Relaxed structures: ZnPo

Films of ZnPo with (110) faces were cut to different thicknesses. Each has the bulk's composition, and bare surfaces. The in-plane lattice was held at the bulk's, and all atoms relaxed.

ZnPo (F-43m), relaxed in HSE06:
{"group": "F-43m", "cell": {"a": 6.353}, "sites": [["Po", "4c", 0.25, 0.25, 0.25], ["Zn", "4a", 0, 0, 0]]}

The (110) surface of ZnPo (F-43m), 6.7 Å film, relaxed in HSE06:
6
Lattice="6.3533 0 0 0 4.4924 0 0 0 17.4414" pbc="T T F"
Po 4.763 0 6.295
Zn 3.441 2.246 6.989
Zn 6.053 0 8.721
Po 1.364 2.246 8.721
Zn 3.441 2.246 10.453
Po 4.763 0 11.146

The (110) surface of ZnPo (F-43m), 6.7 Å film, relaxed in PBEsol:
6
Lattice="6.2837 0 0 0 4.4432 0 0 0 17.4414" pbc="T T F"
Po 4.716 0 6.316
Zn 3.415 2.222 7.04
Zn 5.972 0 8.721
Po 1.33 2.222 8.721
Zn 3.415 2.222 10.401
Po 4.716 0 11.125

The (110) surface of ZnPo (F-43m), 6.7 Å film, relaxed in r2SCAN:
6
Lattice="6.3256 0 0 0 4.4729 0 0 0 17.4414" pbc="T T F"
Po 4.739 0 6.304
Zn 3.434 2.236 7.016
Zn 6.021 0 8.721
Po 1.352 2.236 8.721
Zn 3.434 2.236 10.425
Po 4.739 0 11.137

The (110) surface of ZnPo (F-43m), 11.1 Å film, relaxed in HSE06:
10
Lattice="6.3533 0 0 0 4.4924 0 0 0 21.8828" pbc="T T F"
Po 4.806 0 6.25
Zn 3.532 2.246 7.021
Zn 6.191 0 8.601
Po 1.45 2.246 8.721
Po 4.681 0 10.941
Zn 3.069 2.246 10.941
Po 1.45 2.246 13.162
Zn 6.191 0 13.282
Zn 3.532 2.246 14.862
Po 4.806 0 15.633

The (110) surface of ZnPo (F-43m), 11.1 Å film, relaxed in PBEsol:
10
Lattice="6.2837 0 0 0 4.4432 0 0 0 21.8828" pbc="T T F"
Po 4.762 0 6.299
Zn 3.505 2.222 7.088
Zn 6.117 0 8.634
Po 1.425 2.222 8.751
Po 4.623 0 10.941
Zn 3.032 2.222 10.941
Po 1.425 2.222 13.132
Zn 6.117 0 13.249
Zn 3.505 2.222 14.795
Po 4.762 0 15.584

The (110) surface of ZnPo (F-43m), 11.1 Å film, relaxed in r2SCAN:
10
Lattice="6.3256 0 0 0 4.4729 0 0 0 21.8828" pbc="T T F"
Po 4.786 0 6.271
Zn 3.526 2.236 7.053
Zn 6.161 0 8.616
Po 1.441 2.236 8.729
Po 4.656 0 10.941
Zn 3.052 2.236 10.941
Po 1.441 2.236 13.154
Zn 6.161 0 13.267
Zn 3.526 2.236 14.83
Po 4.786 0 15.612

The (110) surface of ZnPo (F-43m), 15.5 Å film, relaxed in HSE06:
14
Lattice="6.3533 0 0 0 4.4924 0 0 0 26.3243" pbc="T T F"
Po 4.829 0 6.215
Zn 3.559 2.246 7.001
Zn 6.227 0 8.555
Po 1.482 2.246 8.711
Po 4.703 0 10.889
Zn 3.106 2.246 10.939
Zn 6.269 0 13.162
Po 1.51 2.246 13.162
Po 4.703 0 15.435
Zn 3.106 2.246 15.385
Po 1.482 2.246 17.614
Zn 6.227 0 17.77
Zn 3.559 2.246 19.323
Po 4.829 0 20.11

The (110) surface of ZnPo (F-43m), 15.5 Å film, relaxed in PBEsol:
14
Lattice="6.2837 0 0 0 4.4432 0 0 0 26.3243" pbc="T T F"
Po 4.781 0 6.291
Zn 3.53 2.222 7.095
Zn 6.152 0 8.614
Po 1.455 2.222 8.769
Po 4.652 0 10.918
Zn 3.072 2.222 10.962
Zn 6.205 0 13.162
Po 1.493 2.222 13.162
Po 4.652 0 15.407
Zn 3.072 2.222 15.362
Po 1.455 2.222 17.556
Zn 6.152 0 17.711
Zn 3.53 2.222 19.229
Po 4.781 0 20.034

The (110) surface of ZnPo (F-43m), 15.5 Å film, relaxed in r2SCAN:
14
Lattice="6.3256 0 0 0 4.4729 0 0 0 26.3243" pbc="T T F"
Po 4.808 0 6.247
Zn 3.553 2.236 7.044
Zn 6.196 0 8.581
Po 1.473 2.236 8.731
Po 4.681 0 10.903
Zn 3.091 2.236 10.947
Zn 6.243 0 13.162
Po 1.503 2.236 13.162
Po 4.681 0 15.422
Zn 3.091 2.236 15.377
Po 1.473 2.236 17.594
Zn 6.196 0 17.743
Zn 3.553 2.236 19.281
Po 4.808 0 20.077

The (110) surface of ZnPo (F-43m), 20.0 Å film, relaxed in HSE06:
18
Lattice="6.3533 0 0 0 4.4924 0 0 0 30.7657" pbc="T T F"
Po 4.841 0 6.186
Zn 3.574 2.246 6.979
Zn 6.245 0 8.522
Po 1.499 2.246 8.69
Po 4.719 0 10.855
Zn 3.121 2.246 10.923
Zn 6.29 0 13.117
Po 1.529 2.246 13.147
Po 4.712 0 15.383
Zn 3.126 2.246 15.383
Zn 6.29 0 17.648
Po 1.529 2.246 17.618
Zn 3.121 2.246 19.843
Po 4.719 0 19.911
Po 1.499 2.246 22.076
Zn 6.245 0 22.243
Zn 3.574 2.246 23.787
Po 4.841 0 24.579

The (110) surface of ZnPo (F-43m), 20.0 Å film, relaxed in PBEsol:
18
Lattice="6.2837 0 0 0 4.4432 0 0 0 30.7657" pbc="T T F"
Po 4.792 0 6.289
Zn 3.544 2.222 7.1
Zn 6.169 0 8.609
Po 1.471 2.222 8.777
Po 4.666 0 10.91
Zn 3.087 2.222 10.974
Zn 6.225 0 13.145
Po 1.512 2.222 13.177
Po 4.664 0 15.383
Zn 3.096 2.222 15.383
Zn 6.225 0 17.621
Po 1.512 2.222 17.589
Zn 3.087 2.222 19.791
Po 4.666 0 19.856
Po 1.471 2.222 21.989
Zn 6.169 0 22.157
Zn 3.544 2.222 23.665
Po 4.792 0 24.476

The (110) surface of ZnPo (F-43m), 20.0 Å film, relaxed in r2SCAN:
18
Lattice="6.3256 0 0 0 4.4729 0 0 0 30.7657" pbc="T T F"
Po 4.821 0 6.228
Zn 3.568 2.236 7.03
Zn 6.214 0 8.558
Po 1.49 2.236 8.719
Po 4.696 0 10.878
Zn 3.105 2.236 10.94
Zn 6.263 0 13.129
Po 1.522 2.236 13.159
Po 4.692 0 15.383
Zn 3.113 2.236 15.383
Zn 6.263 0 17.637
Po 1.522 2.236 17.607
Zn 3.105 2.236 19.825
Po 4.696 0 19.887
Po 1.49 2.236 22.047
Zn 6.214 0 22.207
Zn 3.568 2.236 23.736
Po 4.821 0 24.538
